Relaxed structures: Zn4Te3S

The S and Te atoms of Zn4Te3S were arranged in different patterns on the sites that they share. All patterns used one cell of 16 atoms with 8 of these sites, and the atoms and the lattice relaxed.

Zn4Te3S (P1), relaxed in PBEsol (GPAW):
16
Lattice="-2.0786 7.7104 0.0015 2.0786 4.3771 -6.3566 -4.1575 -3.3334 -6.3583" pbc="T T T"
Te -2.079 1.428 -10.251
Te -2.078 5.547 -9.648
Zn -4.157 6.901 -8.848
Zn -2.079 3.263 -8.462
Te -4.158 2.992 -6.976
Te 0 2.992 -6.976
S -2.079 -0.509 -6.5
S 0 7.202 -6.498
Zn -4.157 0.605 -5.881
Zn -2.078 8.315 -5.879
Zn -4.158 5.1 -5.417
Zn 0 5.1 -5.416
Te -2.079 4.761 -3.893
Te 0 1.17 -3.291
Zn -2.078 2.524 -2.491
Zn -2.079 6.597 -2.104

Zn4Te3S (P1), relaxed in PW91 (SIESTA):
16
Lattice="-2.1405 7.9094 0.0163 2.1391 4.4775 -6.5229 -4.278 -3.4307 -6.5388" pbc="T T T"
Te -2.136 1.443 -10.537
Te -2.141 5.682 -9.901
Zn -4.28 7.056 -9.049
Zn -2.136 3.326 -8.699
Te -4.276 3.058 -7.171
Te 0.002 3.058 -7.171
S -2.143 -0.528 -6.67
S -0.005 7.381 -6.654
Zn -4.285 0.604 -6.043
Zn -2.147 8.513 -6.027
Zn -4.276 5.225 -5.562
Zn 0.003 5.225 -5.563
Te -2.137 4.875 -3.998
Te -0.001 1.204 -3.378
Zn -2.141 2.578 -2.527
Zn -2.137 6.757 -2.159

Zn4Te3S (Cm), P1 order with 46% unlike pairs, relaxed in PBEsol (GPAW):
{"group": "Cm", "cell": {"a": 13.644, "b": 8.296, "c": 9.903, "beta": 133.5}, "sites": [["S", "2a", 0.1507, 0, 0.1639], ["S", "2a", 0.2248, 0, 0.8371], ["Te", "2a", 0.1373, 0.5, 0.1623], ["Te", "2a", 0.2365, 0.5, 0.8352], ["Te", "4b", 0.3972, 0.246, 0.6685], ["Te", "4b", 0.4794, 0.2515, 0.332], ["Zn", "2a", 0.3184, 0, 0.1492], ["Zn", "2a", 0.3258, 0.5, 0.1623], ["Zn", "2a", 0.3964, 0, 0.833], ["Zn", "2a", 0.4364, 0.5, 0.8564], ["Zn", "4b", 0.0944, 0.2361, 0.6794], ["Zn", "4b", 0.1658, 0.2299, 0.3204]]}

Zn4Te3S (Cm), P1 order with 46% unlike pairs, relaxed in PW91 (SIESTA):
{"group": "Cm", "cell": {"a": 13.979, "b": 8.535, "c": 10.168, "beta": 133.37}, "sites": [["S", "2a", 0.2747, 0, 0.1625], ["S", "2a", 0.3496, 0, 0.8365], ["Te", "2a", 0.2643, 0.5, 0.1657], ["Te", "2a", 0.3624, 0.5, 0.8374], ["Te", "4b", 0.0209, 0.251, 0.6675], ["Te", "4b", 0.1035, 0.2466, 0.3318], ["Zn", "2a", 0.0625, 0.5, 0.1418], ["Zn", "2a", 0.1029, 0, 0.1665], ["Zn", "2a", 0.1731, 0.5, 0.8379], ["Zn", "2a", 0.1829, 0, 0.8529], ["Zn", "4b", 0.3346, 0.2288, 0.6809], ["Zn", "4b", 0.4048, 0.2344, 0.3192]]}

Zn4Te3S (Cc), P1 order with 42% unlike pairs, relaxed in PW91 (SIESTA):
{"group": "Cc", "cell": {"a": 8.532, "b": 14.818, "c": 8.181, "beta": 121.38}, "sites": [["S", "4a", 0.4347, 0.2113, 0.623], ["Te", "4a", 0.1848, 0.4552, 0.6174], ["Te", "4a", 0.1944, 0.0455, 0.1372], ["Te", "4a", 0.4363, 0.2895, 0.1216], ["Zn", "4a", 0.1076, 0.2155, 0.0031], ["Zn", "4a", 0.1285, 0.2849, 0.4757], ["Zn", "4a", 0.3799, 0.458, 0.0013], ["Zn", "4a", 0.3838, 0.0547, 0.5207]]}
